Relaxed structures from a DFT study of Ce on Hf's site in HfO2 (P21/c)

They can include metastable forms and reference structures, such as a clean host or a free molecule. Learned potentials proposed many of the starting structures, and made any amorphous part.

A periodic cell (CeHf23O48), relaxed in r2SCAN:
72
Lattice="5.9776 -5.1817 -5.2301 5.9776 5.1817 -5.2301 3.3847 0 10.4407" pbc="T T T"
O 8.463 0.853 -7.035
Hf 10.183 -0.213 -6.76
Hf 7.299 -2.783 -6.338
Hf 7.298 2.365 -6.328
O 9.032 -1.711 -6.06
O 10.85 1.243 -5.334
O 6.146 3.841 -5.207
O 6.226 -1.251 -5.119
O 11.349 -1.251 -5.119
O 8.066 -3.358 -4.456
O 8.037 1.741 -4.419
Hf 9.79 -2.348 -4.155
Hf 9.803 2.764 -4.154
Hf 6.873 0.213 -3.709
Hf 11.99 0.215 -3.711
O 8.608 -0.845 -3.436
O 5.243 -3.789 -2.671
O 5.293 1.308 -2.739
O 10.416 1.329 -2.732
O 5.803 -1.323 -2.503
O 10.905 -1.329 -2.51
O 5.715 3.77 -2.474
O 2.489 0.863 -1.793
O 7.614 0.866 -1.811
O 12.718 0.859 -1.819
O 7.668 -4.287 -1.718
Hf 14.429 -0.226 -1.563
Hf 4.218 -0.218 -1.531
Hf 9.333 -0.213 -1.537
Hf 6.439 -2.793 -1.078
Hf 6.439 2.351 -1.082
O 3.034 -1.717 -0.795
O 8.16 -1.713 -0.814
O 8.162 3.453 -0.819
O 4.868 1.25 -0.118
O 9.983 1.258 -0.128
O 5.36 -1.26 0.107
O 10.467 -1.253 0.101
O 7.161 -3.428 0.83
O 7.177 1.723 0.81
O 12.293 1.732 0.802
Hf 8.897 -2.369 1.076
Hf 8.901 2.797 1.071
Ce 0.927 0.167 1.513
Hf 6.006 0.209 1.53
Hf 11.122 0.218 1.504
O 7.735 -0.856 1.793
O 12.848 -0.852 1.766
O 7.73 4.317 1.781
O 2.75 -0.899 1.856
O 9.551 -3.845 2.468
O 4.44 1.34 2.493
O 9.546 1.336 2.48
O 4.994 -1.345 2.741
O 10.039 -1.329 2.705
O 10.041 3.841 2.695
O 6.745 0.87 3.417
Hf 3.405 -0.23 3.739
Hf 8.464 -0.213 3.686
Hf 5.591 -2.814 4.135
Hf 5.56 2.376 4.125
O 7.292 -1.711 4.413
O 7.25 3.462 4.395
O 9.069 -3.879 5.022
O 9.113 1.239 5.095
O 4.009 1.255 5.117
O 4.5 -1.26 5.337
O 6.3 1.715 6.026
Hf 8.034 -2.36 6.3
Hf 7.998 2.774 6.287
Hf 5.133 0.208 6.753
O 6.859 -0.868 7.027

A periodic cell (CeHf23O48, charge +2), relaxed in r2SCAN:
72
Lattice="5.9776 -5.1817 -5.2301 5.9776 5.1817 -5.2301 3.3847 0 10.4407" pbc="T T T"
O 8.426 0.793 -7.012
Hf 10.113 -0.271 -6.709
Hf 7.289 2.344 -6.354
O 8.946 -1.849 -5.892
O 10.82 1.253 -5.348
O 6.106 3.793 -5.236
O 6.27 -1.292 -5.129
O 11.325 -1.25 -5.111
O 7.995 1.792 -4.417
Hf 9.775 2.747 -4.177
Hf 9.868 -2.318 -4.048
Hf 6.879 0.22 -3.723
Hf 12.002 0.233 -3.747
O 8.669 -0.749 -3.477
O 7.984 -3.249 -3.352
O 5.274 1.299 -2.73
O 10.454 1.343 -2.748
O 5.261 -3.855 -2.645
O 5.767 -1.297 -2.53
O 10.921 -1.322 -2.509
O 5.684 3.762 -2.457
O 7.911 -3.965 -2.034
O 12.792 0.931 -1.908
O 7.623 0.914 -1.844
O 2.427 0.859 -1.721
Hf 9.328 -0.175 -1.552
Hf 14.419 -0.245 -1.6
Hf 4.172 -0.196 -1.529
Hf 6.356 -2.708 -1.111
Hf 6.428 2.34 -1.085
O 8.113 3.585 -0.853
O 3.024 -1.741 -0.821
O 8.1 -1.633 -0.83
O 10.008 1.278 -0.152
O 4.841 1.262 -0.092
O 5.352 -1.271 0.081
O 10.444 -1.262 0.077
O 7.238 -3.575 0.595
O 7.21 1.699 0.754
O 12.36 1.658 0.77
Hf 8.873 -2.377 0.99
Hf 8.904 2.803 1.045
Ce 0.848 0.005 1.474
Hf 6.037 0.208 1.501
Hf 11.121 0.208 1.478
O 7.692 -0.935 1.802
O 2.786 -0.823 1.796
O 7.7 4.264 1.802
O 12.789 -0.945 1.855
O 9.527 -3.841 2.415
O 9.554 1.327 2.443
O 4.516 1.333 2.495
O 10.01 -1.322 2.647
O 5.01 -1.346 2.735
O 10.024 3.838 2.681
O 6.786 0.893 3.383
Hf 3.53 -0.266 3.699
Hf 8.449 -0.211 3.672
Hf 10.589 -2.724 3.961
Hf 5.628 -2.828 4.126
Hf 5.575 2.373 4.124
O 7.313 -1.704 4.45
O 7.212 3.511 4.438
O 9.22 -3.881 5.039
O 4.019 1.231 5.075
O 9.103 1.212 5.088
O 4.518 -1.28 5.322
O 6.285 1.678 6.02
Hf 8.047 -2.359 6.312
Hf 7.957 2.724 6.294
Hf 5.114 0.182 6.749
O 6.831 -0.886 7.041

A periodic cell (CeHf23O48, charge -2, atomic moments summing to 1.7 μB), relaxed in r2SCAN:
72
Lattice="5.9776 -5.1817 -5.2301 5.9776 5.1817 -5.2301 3.3847 0 10.4407" pbc="T T T"
O 8.431 0.821 -7.015
Hf 10.196 -0.201 -6.771
Hf 7.303 -2.784 -6.333
Hf 7.285 2.359 -6.334
O 9.05 -1.71 -6.092
O 10.854 1.232 -5.303
O 6.11 3.787 -5.259
O 6.24 -1.24 -5.125
O 11.365 -1.244 -5.115
O 8.082 -3.281 -4.477
O 8.022 1.764 -4.403
Hf 9.786 -2.336 -4.175
Hf 9.806 2.772 -4.144
Hf 6.868 0.212 -3.715
Hf 11.991 0.222 -3.698
O 8.63 -0.808 -3.448
O 5.29 1.282 -2.748
O 10.409 1.338 -2.72
O 5.152 -3.753 -2.601
O 5.834 -1.32 -2.503
O 10.908 -1.324 -2.512
O 5.668 3.712 -2.442
O 7.606 0.85 -1.797
O 12.705 0.842 -1.805
O 2.497 0.85 -1.796
O 7.661 -4.3 -1.629
Hf 14.436 -0.229 -1.563
Hf 4.221 -0.236 -1.542
Hf 9.34 -0.214 -1.531
Hf 6.439 -2.807 -1.067
Hf 6.433 2.341 -1.079
O 3.037 -1.737 -0.805
O 8.169 -1.721 -0.82
O 8.171 3.421 -0.832
O 4.868 1.243 -0.122
O 9.966 1.255 -0.124
O 5.362 -1.261 0.104
O 10.472 -1.251 0.096
O 7.165 1.742 0.832
O 12.276 1.748 0.813
O 7.146 -3.396 0.873
Hf 8.907 -2.367 1.082
Hf 8.907 2.801 1.07
Ce 0.897 0.141 1.486
Hf 6.003 0.206 1.538
Hf 11.114 0.226 1.508
O 12.855 -0.829 1.739
O 7.752 -0.828 1.772
O 7.748 4.343 1.76
O 2.847 -0.883 1.861
O 9.562 -3.855 2.455
O 9.524 1.343 2.486
O 4.436 1.352 2.488
O 5.054 -1.348 2.743
O 10.046 -1.335 2.695
O 10.062 3.843 2.68
O 6.733 0.854 3.431
Hf 3.394 -0.23 3.733
Hf 8.468 -0.224 3.683
Hf 5.596 -2.813 4.145
Hf 5.556 2.375 4.12
O 7.3 -1.716 4.401
O 7.235 3.449 4.371
O 9.018 -3.85 4.986
O 9.103 1.222 5.098
O 4.01 1.261 5.117
O 4.503 -1.257 5.326
O 6.292 1.73 6.032
Hf 8.057 -2.387 6.295
Hf 8.002 2.777 6.286
Hf 5.141 0.203 6.744
O 6.878 -0.862 7.015

A periodic cell (CeHf23O48, charge -1, atomic moments summing to 0.9 μB), relaxed in r2SCAN:
72
Lattice="5.9776 -5.1817 -5.2301 5.9776 5.1817 -5.2301 3.3847 0 10.4407" pbc="T T T"
O 8.448 0.84 -7.03
Hf 10.196 -0.204 -6.766
Hf 7.312 -2.783 -6.329
Hf 7.291 2.365 -6.33
O 9.042 -1.695 -6.08
O 10.855 1.232 -5.317
O 6.105 3.783 -5.27
O 6.229 -1.246 -5.122
O 11.36 -1.249 -5.111
O 8.081 -3.283 -4.477
O 8.029 1.75 -4.418
Hf 9.783 -2.34 -4.166
Hf 9.808 2.769 -4.149
Hf 6.872 0.213 -3.713
Hf 11.986 0.218 -3.706
O 8.624 -0.817 -3.439
O 5.289 1.281 -2.751
O 10.412 1.335 -2.72
O 5.182 -3.755 -2.629
O 5.822 -1.318 -2.505
O 10.901 -1.322 -2.503
O 5.664 3.72 -2.451
O 2.497 0.861 -1.8
O 7.609 0.864 -1.807
O 12.708 0.851 -1.812
O 7.678 -4.293 -1.637
Hf 14.432 -0.225 -1.562
Hf 4.224 -0.23 -1.535
Hf 9.33 -0.211 -1.534
Hf 6.441 -2.811 -1.079
Hf 6.427 2.346 -1.082
O 3.033 -1.723 -0.8
O 8.163 -1.711 -0.812
O 8.16 3.433 -0.819
O 4.868 1.245 -0.121
O 9.98 1.257 -0.123
O 5.364 -1.262 0.104
O 10.467 -1.251 0.104
O 7.171 1.725 0.819
O 12.285 1.74 0.808
O 7.15 -3.408 0.86
Hf 8.898 -2.369 1.076
Hf 8.895 2.798 1.066
Ce 0.922 0.147 1.489
Hf 6 0.205 1.533
Hf 11.124 0.219 1.508
O 12.843 -0.845 1.749
O 7.745 -0.843 1.785
O 7.733 4.323 1.776
O 2.842 -0.912 1.879
O 9.56 -3.851 2.453
O 4.445 1.346 2.493
O 9.538 1.339 2.48
O 10.036 -1.329 2.704
O 10.05 3.843 2.676
O 5.055 -1.346 2.753
O 6.749 0.872 3.418
Hf 3.393 -0.23 3.734
Hf 8.463 -0.219 3.687
Hf 5.597 -2.811 4.139
Hf 5.555 2.376 4.121
O 7.292 -1.707 4.417
O 7.221 3.471 4.389
O 9.039 -3.851 4.976
O 9.107 1.221 5.092
O 4.018 1.26 5.121
O 4.495 -1.259 5.333
O 6.302 1.713 6.021
Hf 8.051 -2.375 6.305
Hf 7.999 2.774 6.284
Hf 5.139 0.205 6.749
O 6.866 -0.875 7.024

A periodic cell (CeHf47O96), relaxed in r2SCAN:
144
Lattice="-4.249 10.3634 -5.2171 -4.249 -10.3634 -5.2171 -6.8419 0 10.4537" pbc="T T T"
Ce -7.569 0.169 -8.922
O -8.772 -1.415 -7.669
O -6.862 -4.309 -7.022
O -6.803 0.906 -6.922
Hf -10.281 -0.219 -6.72
Hf -8.041 -2.828 -6.283
Hf -8.048 2.388 -6.273
O -6.326 -1.714 -6.014
O -6.329 3.481 -6.002
O -4.538 -9.055 -5.412
O -4.489 -3.916 -5.338
O -9.611 1.245 -5.298
O -4.473 1.262 -5.311
O -4.497 6.411 -5.336
O -9.131 -1.26 -5.078
O -7.295 -3.466 -4.398
O -7.314 1.744 -4.373
O -7.32 6.887 -4.412
Hf -5.581 -7.542 -4.134
Hf -10.692 -2.371 -4.113
Hf -5.581 -2.373 -4.13
Hf -5.582 2.813 -4.122
Hf -5.626 7.953 -4.139
Hf -8.473 -4.97 -3.686
Hf -3.352 -4.962 -3.694
Hf -8.478 0.215 -3.677
Hf -3.359 0.227 -3.689
Hf -8.481 5.386 -3.682
Hf -3.357 5.395 -3.698
O -6.755 -6.051 -3.407
O -11.866 -0.873 -3.388
O -6.76 -0.87 -3.409
O -6.758 4.314 -3.403
O -4.991 -8.971 -2.65
O -10.034 -3.849 -2.718
O -4.93 -3.845 -2.726
O -10.047 1.333 -2.698
O -4.936 1.333 -2.719
O -4.935 6.48 -2.731
O -4.425 -6.495 -2.491
O -9.561 -1.337 -2.471
O -4.453 -1.335 -2.495
O -9.549 3.842 -2.485
O -4.446 3.84 -2.491
O -7.729 -4.321 -1.794
O -2.612 -4.305 -1.806
O -12.85 0.868 -1.776
O -7.736 0.856 -1.782
O -2.624 0.879 -1.814
O -7.73 6.051 -1.794
Hf -6.01 -5.404 -1.519
Hf -11.129 -0.217 -1.499
Hf -6.011 -0.217 -1.52
Hf -6.013 4.962 -1.52
Hf -8.893 -2.81 -1.08
Hf -3.811 -2.813 -1.094
Hf -8.9 2.366 -1.073
Hf -3.794 2.379 -1.08
Hf -8.902 7.556 -1.074
O -7.178 -6.914 -0.801
O -12.321 -1.703 -0.766
O -7.182 -1.729 -0.805
O -2.137 -1.703 -0.806
O -7.184 3.451 -0.802
O -2.094 3.488 -0.797
O -7.197 8.645 -0.782
O -10.461 -3.936 -0.113
O -5.372 -3.937 -0.112
O -10.468 1.255 -0.093
O -5.357 1.254 -0.113
O -10.464 6.442 -0.103
O -5.36 6.435 -0.109
O -9.977 -6.44 0.123
O -4.875 -6.446 0.123
O -9.982 -1.264 0.131
O -4.883 -1.258 0.12
O -9.963 3.935 0.126
O -4.876 3.926 0.121
O -8.158 -8.643 0.822
O -13.274 -3.457 0.821
O -8.161 -3.455 0.816
O -8.158 1.722 0.82
O -3.045 1.725 0.809
O -13.239 1.828 0.783
O -8.154 6.9 0.818
Hf -6.443 -7.566 1.099
Hf -11.51 -2.42 1.091
Hf -6.44 -2.374 1.092
Hf -11.518 2.836 1.095
Hf -6.44 2.803 1.09
Hf -9.319 -4.972 1.531
Hf -9.329 0.213 1.545
Hf -4.22 0.214 1.523
Hf -9.322 5.402 1.54
O -7.603 -6.043 1.8
O -7.601 -0.862 1.806
O -2.507 -0.867 1.803
O -12.71 4.333 1.814
O -7.607 4.311 1.811
O -12.58 -0.902 1.882
O -10.891 -3.858 2.505
O -5.787 -3.847 2.499
O -10.888 1.341 2.521
O -5.786 1.336 2.493
O -10.889 6.52 2.509
O -10.413 -6.508 2.731
O -5.299 -1.34 2.729
O -5.298 3.844 2.731
O -10.405 3.854 2.743
O -10.417 9.029 2.718
O -10.337 -1.344 2.765
O -8.576 -4.308 3.417
O -3.5 0.85 3.432
O -8.579 0.871 3.431
O -8.575 6.05 3.426
Hf -11.989 -5.393 3.711
Hf -6.858 -5.39 3.699
Hf -6.862 -0.216 3.701
Hf -11.991 4.96 3.71
Hf -6.864 4.957 3.698
Hf -11.928 -0.228 3.763
Hf -9.758 -7.96 4.122
Hf -4.65 2.371 4.14
Hf -9.771 7.544 4.138
Hf -9.743 -2.816 4.152
Hf -9.756 2.377 4.151
O -8.021 -6.882 4.399
O -8.028 -1.724 4.427
O -8.04 3.46 4.42
O -6.214 1.257 5.103
O -10.853 -6.422 5.341
O -5.726 -1.253 5.341
O -10.938 9.015 5.261
O -10.846 -1.254 5.36
O -10.844 3.913 5.352
O -9.012 -3.46 6.041
O -9.01 1.718 6.039
Hf -7.294 -2.374 6.313
Hf -7.301 2.808 6.312
Hf -5.086 0.215 6.753
O -8.486 -0.873 7.034
O -8.48 4.308 7.04
O -6.646 1.335 7.697
Hf -7.762 -0.225 8.905

A periodic cell (CeHf47O96, charge +2), relaxed in r2SCAN:
144
Lattice="-4.249 10.3634 -5.2171 -4.249 -10.3634 -5.2171 -6.8419 0 10.4537" pbc="T T T"
Ce -7.625 0.004 -8.958
O -9.177 1.356 -7.851
O -8.768 -1.414 -7.67
O -6.56 1.191 -7.21
O -6.859 -4.281 -7.037
Hf -10.302 -0.213 -6.706
Hf -8.051 -2.828 -6.277
Hf -8.108 2.473 -6.273
O -6.359 -1.588 -6.045
O -6.368 3.533 -5.99
O -4.491 -3.925 -5.345
O -4.457 1.228 -5.33
O -9.624 1.263 -5.295
O -4.499 6.405 -5.335
O -9.134 -1.255 -5.084
O -7.233 1.604 -4.559
O -7.271 -3.469 -4.437
O -7.338 6.852 -4.427
Hf -5.57 -7.541 -4.124
Hf -10.698 -2.361 -4.109
Hf -5.579 -2.36 -4.137
Hf -5.58 2.801 -4.146
Hf -5.674 7.912 -4.146
Hf -8.476 -4.964 -3.703
Hf -3.339 -4.954 -3.697
Hf -8.471 0.206 -3.69
Hf -3.357 0.226 -3.687
Hf -8.5 5.367 -3.659
Hf -3.373 5.388 -3.707
O -6.765 -6.065 -3.412
O -11.876 -0.858 -3.367
O -6.775 -0.905 -3.385
O -6.798 4.237 -3.376
O -10.035 -3.848 -2.727
O -4.938 -3.825 -2.735
O -10.045 1.319 -2.688
O -4.92 1.337 -2.729
O -4.947 6.478 -2.733
O -4.458 -6.467 -2.496
O -9.562 -1.331 -2.475
O -4.45 -1.32 -2.507
O -9.576 3.828 -2.459
O -4.439 3.846 -2.496
O -7.728 -4.293 -1.825
O -2.622 -4.295 -1.816
O -7.698 0.91 -1.84
O -2.593 0.893 -1.822
O -7.719 6.057 -1.811
O -12.895 0.865 -1.671
Hf -6.045 -5.384 -1.526
Hf -11.136 -0.205 -1.486
Hf -6.008 -0.217 -1.522
Hf -6.013 4.946 -1.521
Hf -8.889 -2.79 -1.09
Hf -3.836 -2.815 -1.107
Hf -8.892 2.359 -1.067
Hf -3.781 2.381 -1.086
Hf -8.907 7.539 -1.076
O -7.194 -6.887 -0.765
O -12.321 -1.713 -0.772
O -7.189 -1.706 -0.783
O -2.15 -1.714 -0.813
O -7.198 3.467 -0.776
O -2.054 3.476 -0.794
O -7.206 8.649 -0.774
O -12.352 3.343 -0.636
O -10.458 -3.919 -0.121
O -5.387 -3.949 -0.108
O -10.493 1.267 -0.058
O -5.331 1.256 -0.117
O -10.466 6.421 -0.095
O -5.354 6.436 -0.111
O -4.873 -6.468 0.132
O -9.972 -6.428 0.113
O -9.979 -1.259 0.124
O -4.877 -1.267 0.116
O -4.866 3.919 0.111
O -9.976 3.926 0.153
O -8.169 -8.657 0.839
O -8.147 -3.48 0.814
O -13.288 -3.434 0.83
O -8.138 1.696 0.802
O -2.998 1.695 0.792
O -8.153 6.905 0.819
Hf -6.466 -7.588 1.118
Hf -11.508 -2.435 1.066
Hf -6.427 -2.39 1.1
Hf -6.427 2.803 1.09
Hf -11.43 2.853 1.209
Hf -9.31 -4.969 1.519
Hf -9.283 0.196 1.536
Hf -4.215 0.212 1.513
Hf -9.301 5.416 1.544
O -7.585 -0.885 1.816
O -2.492 -0.873 1.806
O -12.54 -0.837 1.83
O -7.605 4.3 1.816
O -12.656 4.403 1.791
O -7.658 -6.124 1.895
O -13.318 1.929 1.967
O -10.877 -3.865 2.492
O -5.818 -3.891 2.523
O -10.805 1.325 2.537
O -5.775 1.324 2.49
O -10.874 6.523 2.515
O -10.444 -6.5 2.69
O -5.278 -1.363 2.725
O -5.287 3.841 2.721
O -10.416 9.032 2.725
O -10.323 -1.366 2.767
O -10.392 3.847 2.758
O -8.55 0.85 3.44
O -3.485 0.873 3.419
O -8.565 6.043 3.43
O -8.598 -4.381 3.457
Hf -12.014 -5.367 3.699
Hf -11.795 -0.274 3.737
Hf -6.842 -0.229 3.704
Hf -12.006 4.979 3.714
Hf -6.843 4.962 3.687
Hf -6.891 -5.446 3.752
Hf -9.843 -7.899 3.999
Hf -4.656 2.373 4.141
Hf -9.761 7.525 4.126
Hf -9.714 -2.848 4.159
Hf -9.724 2.362 4.162
O -8.008 -1.753 4.42
O -8.03 3.462 4.412
O -11.216 -9.055 5.076
O -6.208 1.256 5.1
O -10.971 8.983 5.24
O -10.81 -6.455 5.342
O -10.821 -1.281 5.35
O -5.721 -1.256 5.349
O -10.858 3.894 5.35
O -9.018 -3.446 6.047
O -9.007 1.716 6.035
Hf -7.286 -2.384 6.312
Hf -7.313 2.817 6.28
Hf -5.097 0.196 6.758
O -8.482 -0.879 7.035
O -8.491 4.319 7.029
O -6.658 1.346 7.68
Hf -7.774 -0.249 8.884

A periodic cell (CeHf47O96, charge -1, atomic moments summing to 0.9 μB), relaxed in r2SCAN:
144
Lattice="-4.249 10.3634 -5.2171 -4.249 -10.3634 -5.2171 -6.8419 0 10.4537" pbc="T T T"
Ce -7.57 0.141 -8.937
O -8.823 -1.461 -7.649
O -6.864 -4.315 -7.024
O -6.794 0.903 -6.85
Hf -10.271 -0.213 -6.723
Hf -8.047 -2.835 -6.287
Hf -8.045 2.367 -6.276
O -6.326 -1.733 -6.017
O -6.325 3.48 -6.004
O -4.566 -9.03 -5.448
O -4.488 -3.915 -5.337
O -9.614 1.239 -5.28
O -4.464 1.264 -5.306
O -4.499 6.394 -5.338
O -9.126 -1.262 -5.072
O -7.299 -3.469 -4.392
O -7.325 6.891 -4.415
O -7.325 1.761 -4.347
Hf -5.566 -7.559 -4.13
Hf -10.689 -2.37 -4.118
Hf -5.584 -2.374 -4.134
Hf -5.581 2.81 -4.125
Hf -5.625 7.952 -4.145
Hf -8.467 -4.977 -3.685
Hf -3.35 -4.961 -3.694
Hf -8.479 0.218 -3.676
Hf -3.359 0.227 -3.692
Hf -8.478 5.385 -3.689
Hf -3.357 5.393 -3.703
O -6.749 -6.056 -3.409
O -11.858 -0.869 -3.391
O -6.758 -0.864 -3.415
O -6.754 4.319 -3.408
O -10.031 -3.849 -2.72
O -4.933 -3.847 -2.73
O -10.048 1.335 -2.692
O -4.94 1.331 -2.721
O -4.938 6.459 -2.74
O -5.053 -8.945 -2.611
O -4.41 -6.493 -2.495
O -9.559 -1.338 -2.471
O -4.456 -1.336 -2.5
O -9.543 3.842 -2.49
O -4.443 3.832 -2.493
O -7.727 -4.328 -1.793
O -2.616 -4.306 -1.803
O -7.739 0.85 -1.775
O -12.847 0.863 -1.779
O -2.631 0.872 -1.814
O -7.73 6.048 -1.794
Hf -6.003 -5.413 -1.525
Hf -11.128 -0.22 -1.497
Hf -6.01 -0.216 -1.522
Hf -6.01 4.96 -1.526
Hf -8.89 -2.814 -1.083
Hf -3.814 -2.813 -1.099
Hf -8.901 2.367 -1.072
Hf -3.788 2.376 -1.08
Hf -8.896 7.56 -1.074
O -7.175 -6.92 -0.805
O -12.314 -1.713 -0.774
O -7.177 -1.734 -0.811
O -2.159 -1.697 -0.813
O -7.18 3.446 -0.807
O -2.097 3.489 -0.802
O -7.196 8.643 -0.782
O -10.448 -3.946 -0.116
O -5.376 -3.937 -0.116
O -10.464 1.252 -0.093
O -5.36 1.254 -0.115
O -10.462 6.445 -0.102
O -5.363 6.431 -0.111
O -9.973 -6.445 0.125
O -4.878 -6.442 0.12
O -9.973 -1.267 0.127
O -4.887 -1.256 0.117
O -9.953 3.941 0.119
O -4.877 3.925 0.118
O -8.157 -8.637 0.823
O -13.277 -3.452 0.823
O -8.16 -3.452 0.816
O -8.16 1.725 0.823
O -3.054 1.73 0.812
O -13.229 1.893 0.763
O -8.155 6.903 0.821
Hf -6.437 -7.565 1.097
Hf -11.505 -2.413 1.098
Hf -6.44 -2.373 1.09
Hf -11.527 2.836 1.084
Hf -6.441 2.801 1.088
Hf -9.315 -4.974 1.532
Hf -4.221 0.216 1.522
Hf -9.323 5.402 1.541
Hf -9.334 0.209 1.551
O -7.593 -6.035 1.79
O -7.593 -0.855 1.8
O -2.511 -0.86 1.792
O -7.604 4.313 1.806
O -12.696 4.356 1.805
O -12.498 -0.914 1.9
O -10.888 -3.86 2.507
O -5.78 -3.844 2.494
O -10.882 1.349 2.524
O -5.791 1.338 2.492
O -10.889 6.525 2.51
O -10.41 -6.505 2.731
O -5.298 -1.341 2.726
O -5.298 3.841 2.73
O -10.4 3.86 2.747
O -10.405 9.032 2.703
O -10.284 -1.349 2.776
O -8.57 -4.306 3.416
O -3.514 0.838 3.436
O -8.572 0.873 3.433
O -8.574 6.042 3.429
Hf -11.988 -5.397 3.713
Hf -6.848 -5.383 3.693
Hf -6.859 -0.216 3.699
Hf -11.991 4.956 3.71
Hf -6.863 4.957 3.698
Hf -11.944 -0.228 3.756
Hf -9.749 -7.961 4.132
Hf -4.648 2.368 4.139
Hf -9.777 7.548 4.137
Hf -9.739 -2.814 4.152
Hf -9.757 2.376 4.151
O -8.003 -6.874 4.373
O -8.017 -1.727 4.428
O -8.034 3.457 4.42
O -6.211 1.257 5.1
O -10.97 8.965 5.205
O -10.852 -6.414 5.338
O -5.719 -1.251 5.335
O -10.848 -1.256 5.362
O -10.837 3.909 5.353
O -9.011 -3.451 6.046
O -9.004 1.719 6.041
Hf -7.289 -2.369 6.312
Hf -7.296 2.806 6.314
Hf -5.082 0.215 6.749
O -8.483 -0.869 7.027
O -8.474 4.31 7.035
O -6.639 1.333 7.688
Hf -7.757 -0.226 8.904

A periodic cell (CeHf23O48, charge +2), relaxed in HSE06:
72
Lattice="5.9776 -5.1817 -5.2301 5.9776 5.1817 -5.2301 3.3847 0 10.4407" pbc="T T T"
O 8.426 0.791 -7.012
Hf 10.118 -0.267 -6.71
Hf 7.291 2.344 -6.355
O 8.951 -1.854 -5.896
O 10.82 1.258 -5.345
O 6.112 3.803 -5.23
O 6.27 -1.294 -5.133
O 11.321 -1.251 -5.117
O 7.99 1.797 -4.416
Hf 9.772 2.75 -4.174
Hf 9.86 -2.324 -4.05
Hf 6.878 0.217 -3.723
Hf 12.002 0.23 -3.746
O 8.672 -0.746 -3.481
O 7.97 -3.258 -3.33
O 5.274 1.303 -2.722
O 10.459 1.344 -2.743
O 5.271 -3.864 -2.645
O 5.765 -1.298 -2.533
O 10.918 -1.322 -2.511
O 5.696 3.773 -2.47
O 7.908 -3.957 -2.064
O 12.796 0.936 -1.912
O 7.625 0.916 -1.849
O 2.423 0.853 -1.717
Hf 9.328 -0.173 -1.553
Hf 14.423 -0.242 -1.6
Hf 4.172 -0.195 -1.527
Hf 6.36 -2.715 -1.115
Hf 6.428 2.344 -1.087
O 8.11 3.588 -0.85
O 3.028 -1.747 -0.821
O 8.099 -1.632 -0.828
O 4.841 1.263 -0.088
O 10.011 1.277 -0.148
O 5.349 -1.271 0.08
O 10.442 -1.262 0.073
O 7.241 -3.584 0.589
O 7.211 1.693 0.747
O 12.364 1.653 0.767
Hf 8.871 -2.379 0.99
Hf 8.902 2.8 1.044
Ce 0.853 0.008 1.477
Hf 6.032 0.206 1.5
Hf 11.121 0.204 1.478
O 7.686 -0.941 1.808
O 2.773 -0.808 1.784
O 7.697 4.256 1.809
O 12.79 -0.949 1.862
O 9.528 -3.844 2.419
O 9.555 1.326 2.446
O 4.515 1.334 2.498
O 10.005 -1.322 2.641
O 4.995 -1.342 2.732
O 10.023 3.837 2.68
O 6.785 0.895 3.38
Hf 3.517 -0.258 3.697
Hf 8.448 -0.21 3.671
Hf 10.594 -2.721 3.96
Hf 5.627 -2.825 4.127
Hf 5.576 2.377 4.125
O 7.217 3.514 4.444
O 7.316 -1.706 4.453
O 9.237 -3.886 5.051
O 4.02 1.233 5.077
O 9.104 1.214 5.092
O 4.513 -1.279 5.319
O 6.282 1.681 6.022
Hf 8.053 -2.363 6.315
Hf 7.959 2.723 6.294
Hf 5.117 0.179 6.748
O 6.833 -0.888 7.043

A periodic cell (CeHf23O48), relaxed in HSE06:
72
Lattice="5.9776 -5.1817 -5.2301 5.9776 5.1817 -5.2301 3.3847 0 10.4407" pbc="T T T"
O 8.464 0.853 -7.036
Hf 10.187 -0.213 -6.762
Hf 7.299 -2.782 -6.338
Hf 7.298 2.366 -6.328
O 9.034 -1.713 -6.057
O 10.849 1.245 -5.334
O 6.154 3.85 -5.198
O 6.224 -1.252 -5.121
O 11.345 -1.252 -5.12
O 8.062 -3.368 -4.453
O 8.034 1.743 -4.419
Hf 9.79 -2.35 -4.153
Hf 9.798 2.767 -4.154
Hf 6.872 0.213 -3.709
Hf 11.989 0.213 -3.712
O 8.608 -0.846 -3.435
O 5.256 -3.799 -2.677
O 5.295 1.307 -2.736
O 10.417 1.329 -2.731
O 5.801 -1.324 -2.505
O 10.902 -1.33 -2.511
O 5.726 3.78 -2.48
O 2.488 0.863 -1.793
O 7.613 0.867 -1.813
O 12.718 0.86 -1.821
O 7.661 -4.294 -1.732
Hf 14.431 -0.224 -1.56
Hf 4.218 -0.219 -1.53
Hf 9.333 -0.212 -1.536
Hf 6.439 -2.795 -1.08
Hf 6.438 2.354 -1.083
O 3.032 -1.715 -0.793
O 8.161 -1.715 -0.813
O 8.161 3.453 -0.818
O 4.869 1.251 -0.116
O 9.985 1.258 -0.125
O 5.357 -1.262 0.105
O 10.466 -1.255 0.099
O 7.161 -3.43 0.826
O 7.176 1.723 0.807
O 12.292 1.731 0.798
Hf 8.897 -2.371 1.075
Hf 8.899 2.796 1.071
Ce 0.927 0.172 1.508
Hf 6.005 0.208 1.529
Hf 11.122 0.216 1.504
O 2.737 -0.889 1.85
O 7.734 -0.857 1.794
O 12.848 -0.852 1.769
O 7.731 4.317 1.785
O 9.553 -3.846 2.471
O 4.439 1.338 2.495
O 9.548 1.335 2.482
O 4.985 -1.342 2.738
O 10.036 -1.328 2.703
O 10.039 3.843 2.695
O 6.745 0.87 3.414
Hf 3.401 -0.227 3.737
Hf 8.463 -0.212 3.686
Hf 5.59 -2.811 4.134
Hf 5.562 2.378 4.125
O 7.293 -1.711 4.416
O 7.255 3.461 4.399
O 9.08 -3.883 5.032
O 9.115 1.241 5.097
O 4.011 1.256 5.119
O 4.496 -1.26 5.335
O 6.302 1.716 6.026
Hf 8.035 -2.365 6.3
Hf 8.004 2.776 6.29
Hf 5.134 0.208 6.754
O 6.86 -0.87 7.03
